Relaxed structures: W2SeTe3

Biaxial strain was applied to W2SeTe3 in the (0001) plane. Positive strain is tensile. The atoms and the rest of the lattice relaxed, so that the only stress is the imposed one.

W2SeTe3 (P3m1), +1.2% biaxial strain in the (0001) plane, relaxed in rVV10:
{"group": "P3m1", "cell": {"a": 3.576, "c": 13.904}, "sites": [["Se", "1a", 0, 0, 0.1238], ["Te", "1a", 0, 0, 0.3723], ["Te", "1c", "2/3", "1/3", 0.6227], ["Te", "1c", "2/3", "1/3", 0.8872], ["W", "1a", 0, 0, 0.7548], ["W", "1c", "2/3", "1/3", 0.2392]]}

W2SeTe3 (P3m1), +2.4% biaxial strain in the (0001) plane, relaxed in rVV10:
{"group": "P3m1", "cell": {"a": 3.618, "c": 13.817}, "sites": [["Se", "1a", 0, 0, 0.1241], ["Te", "1a", 0, 0, 0.3721], ["Te", "1c", "2/3", "1/3", 0.623], ["Te", "1c", "2/3", "1/3", 0.8868], ["W", "1a", 0, 0, 0.7548], ["W", "1c", "2/3", "1/3", 0.2393]]}

W2SeTe3 (P3m1), +3.6% biaxial strain in the (0001) plane, relaxed in rVV10:
{"group": "P3m1", "cell": {"a": 3.661, "c": 13.733}, "sites": [["Se", "1a", 0, 0, 0.1243], ["Te", "1a", 0, 0, 0.3719], ["Te", "1c", "2/3", "1/3", 0.6234], ["Te", "1c", "2/3", "1/3", 0.8864], ["W", "1a", 0, 0, 0.7547], ["W", "1c", "2/3", "1/3", 0.2393]]}

W2SeTe3 (P3m1), +3.6% biaxial strain in the (0001) plane, other dimensions held, relaxed in rVV10:
{"group": "P3m1", "cell": {"a": 3.661, "c": 13.993}, "sites": [["Se", "1a", 0, 0, 0.1263], ["Te", "1a", 0, 0, 0.3696], ["Te", "1c", "2/3", "1/3", 0.6256], ["Te", "1c", "2/3", "1/3", 0.8843], ["W", "1a", 0, 0, 0.7549], ["W", "1c", "2/3", "1/3", 0.2393]]}
